CdZn5Se4Te2 (P31m)

This crystal was derived from MgZn5Se4Te2 (P31m; itself made from ZnSe by substitution) by replacing Mg by Cd.

We optimised the atoms and lattice with plane-wave HSE06 in VASP, keeping the symmetry. We then ran mTASK (VASP) on the result. For comparison we relaxed it with r2SCAN (VASP) and the machine-learned potential SevenNet-l3i5.

Computing times, on virtual CPUs of a shared Intel Xeon server
Method | k-points | One run
HSE06 (VASP) | 3×3×3 | 9.4 min on 16 CPUs
r2SCAN (VASP) | 5×5×4 | 3.8 min on 4 CPUs
mTASK (VASP) | 5×5×4 | 30 min on 2 CPUs
r2SCANh (VASP) | 3×3×2 | 3.4 min on 16 CPUs
SevenNet-l3i5 | n/a | under 1 s on 1 CPU
One run is the wall time to compute the 12-atom cell from scratch, at fixed geometry with those k-points, plus any analysis of its bands, orbitals and charges, which differs between methods. Semilocal runs correct the energies, forces and stresses of HSE06 (VASP) for a coarse k-mesh, and a single run's time leaves them out.

Spin-orbit coupling is left out of the properties listed below, though the crystal holds Te. mTASK is a more strongly nonlocal form of the meta-GGA TASK, made for the gaps of low-dimensional materials. The HSE06 k-mesh is coarse, which can put its gap about 0.05 eV off.

Band gap (eV): HSE06 gives 1.87, r2SCAN gives 1.45, mTASK gives 2.42
Formation energy (eV/atom): HSE06 gives −0.752, r2SCAN gives −0.726, SevenNet-l3i5 gives −0.608
Volume per atom (Å³): HSE06 gives 25.95, r2SCAN gives 25.59, SevenNet-l3i5 gives 26.62
Bulk modulus (GPa): SevenNet-l3i5 gives 50
Harmonic-mean electron mass (m_e): r2SCAN gives 0.124
Harmonic-mean hole mass (m_e): r2SCAN gives 0.30

In HSE06 the gap is direct; the valence edge is mainly Te p and Se p; the conduction edge is mainly Zn s and Se s.

At 0 K, SevenNet-l3i5 finds no imaginary vibration in a supercell of 24 atoms.

The crystal is trigonal (P31m). Its primitive cell in POSCAR format:
CdZn5Se4Te2
1.0
7.2363 0 0
-3.6181 6.2668 0
0 0 6.8658
Cd Zn Se Te
1 5 4 2
Direct
0 0 0.5079
0.3228 0 0.0106
0.3333 0.6667 0.482
0.6772 0.6772 0.0106
0.6667 0.3333 0.482
0 0.3228 0.0106
0.3461 0 0.3701
0.6539 0.6539 0.3701
0 0.3461 0.3701
0 0 0.8973
0.3333 0.6667 0.8694
0.6667 0.3333 0.8694

Cd has 4 Se at 2.67 to 2.68 Å.